Relaxed structures: Sc2Ge2Se5

In Sc2Ge2Se5, a fraction x of the Se atoms was replaced by S. Every composition used one cell of 9 atoms with 5 of these sites, and the atoms and the lattice relaxed.

Sc2Ge2Se3S2 (P-3m1), relaxed in rev-vdW-DF2 (VASP):
{"group": "P-3m1", "cell": {"a": 3.841, "c": 15.64}, "sites": [["Ge", "2d", "1/3", "2/3", 0.8927], ["S", "2d", "1/3", "2/3", 0.2091], ["Sc", "2c", 0, 0, 0.3142], ["Se", "1a", 0, 0, 0], ["Se", "2d", "1/3", "2/3", 0.5982]]}

Sc2Ge2Se2S3 (P3m1), relaxed in rev-vdW-DF2 (VASP):
{"group": "P3m1", "cell": {"a": 3.821, "c": 15.463}, "sites": [["Ge", "1b", "1/3", "2/3", 0.9027], ["Ge", "1c", "2/3", "1/3", 0.1035], ["S", "1a", 0, 0, 0.003], ["S", "1b", "1/3", "2/3", 0.207], ["S", "1b", "1/3", "2/3", 0.6004], ["Sc", "1a", 0, 0, 0.3136], ["Sc", "1a", 0, 0, 0.6747], ["Se", "1c", "2/3", "1/3", 0.4029], ["Se", "1c", "2/3", "1/3", 0.7922]]}

Sc2Ge2SeS4 (P3m1), relaxed in rev-vdW-DF2 (VASP):
{"group": "P3m1", "cell": {"a": 3.784, "c": 15.333}, "sites": [["Ge", "1a", 0, 0, 0.1011], ["Ge", "1c", "2/3", "1/3", 0.8962], ["S", "1a", 0, 0, 0.7915], ["S", "1b", "1/3", "2/3", 0.9986], ["S", "1c", "2/3", "1/3", 0.2062], ["S", "1c", "2/3", "1/3", 0.6044], ["Sc", "1b", "1/3", "2/3", 0.3145], ["Sc", "1b", "1/3", "2/3", 0.6816], ["Se", "1a", 0, 0, 0.4059]]}
